Relaxed structures: HfPtS2Se2

In HfPtS2Se2, every Hf atom was replaced by Ti, Zr or Sn. Each began in the structure of HfPtS2Se2, and the atoms and the lattice relaxed within its symmetry.

TiPtS2Se2 (P2/m), held on the lattice of HfPtS2Se2, relaxed in PBE+D3(BJ) (VASP):
{"group": "P2/m", "cell": {"a": 5.889, "b": 3.664, "c": 5.973, "beta": 95.6}, "sites": [["Pt", "1a", 0, 0, 0], ["S", "2m", 0.2296, 0, 0.6856], ["Se", "2n", 0.2571, 0.5, 0.1774], ["Ti", "1f", 0, 0.5, 0.5]]}
